Crystal record: PrFe3Ni (Pnma)

The starting structure is that of SmNiAl3 (Pnma), with Sm replaced by Pr, and Al replaced by Fe.

Method
VASP relaxed the atoms and the lattice in PBE, with PBE PAW potentials (Fe_pv, Ni_pv, Pr_3), a 520 eV cutoff, Gaussian smearing of 0.1 eV and 4×7×3 k-points along the computed cell's own vectors. The spins are collinear and spin–orbit coupling is left out, so no moment has an orbital part. An atom's moment is the part within a sphere round it, so the atoms' moments needn't add up to the cell's. In a test, such moments on V to Ni lay typically 0.2 to 0.4 μB from measured ordered moments.

Computing times, on virtual CPUs of a shared Intel Xeon server
Method | k-points | Work | Runs | Total CPU time
PBE (VASP) | 4×7×3 | 1 cell of 20 atoms, relaxed | 7 | 8.7 h
A total includes any relaxation, mostly from another method's geometry, and further runs for band edges, spin states, other properties or references, whose cells and meshes can differ.

A machine-learned potential finds that the relaxed structure, once disturbed, distorts and gains about 57 meV per atom or more. The 4f electrons of Pr are frozen in the core, as in Pr³⁺, so no computed moment includes theirs. By Hund's rules the free ion has 3.2 μB, from spin and orbit together, and a crystal's field can lower that. The PBE formation energy is against the pure elements, each relaxed by the same method, and has no fitted corrections. In a test on known compounds, such values lay typically 0.05 eV per atom from measured enthalpies, and over 0.18 in one case of ten.

Structure
The crystal is orthorhombic (Pnma). Its 20-atom cell in extended XYZ format, in Å:
20
Lattice="7.823 0 0 0 4.029 0 0 0 10.2733" pbc="T T T"
Fe 2.656 1.007 7.502
Fe 5.167 3.022 2.771
Fe 1.256 3.022 2.366
Fe 6.567 1.007 7.908
Fe 0.529 1.007 6.285
Fe 7.294 3.022 3.988
Fe 3.382 3.022 1.149
Fe 4.441 1.007 9.125
Fe 2.877 1.007 2.764
Fe 4.946 3.022 7.509
Fe 1.034 3.022 7.901
Fe 6.789 1.007 2.372
Ni 0.773 1.007 3.834
Ni 7.05 3.022 6.439
Ni 3.139 3.022 8.971
Ni 4.684 1.007 1.303
Pr 1.431 1.007 0.053
Pr 6.392 3.022 10.221
Pr 2.48 3.022 5.189
Pr 5.343 1.007 5.084

Spin moments in μB, without the 4f electrons of Pr, in the same order of atoms:
PBE: 2.43 2.43 2.43 2.43 2.46 2.46 2.46 2.46 2.58 2.58 2.58 2.58 0.64 0.64 0.64 0.64 −0.27 −0.27 −0.27 −0.27

Results
Net spin moment of the 20-atom cell, without the 4f electrons of Pr: PBE gives 29.95 μB
Formation energy: PBE gives 0.148 eV/atom
Volume: PBE gives 16.19 Å³ per atom

In PBE the state given has parallel spins, and no gap or one of under 0.1 eV. Its spins started with sizes of 3 μB on Fe and 1.5 μB on Ni. The crystal was relaxed from a start with parallel spins. No other order was tried, so the true one is left open. The relaxation kept the symmetry of the atoms and their starting spins. Any distortions of under 0.02 Å were then averaged out.

As the formation energy is positive, the crystal is unstable against its elements in this method.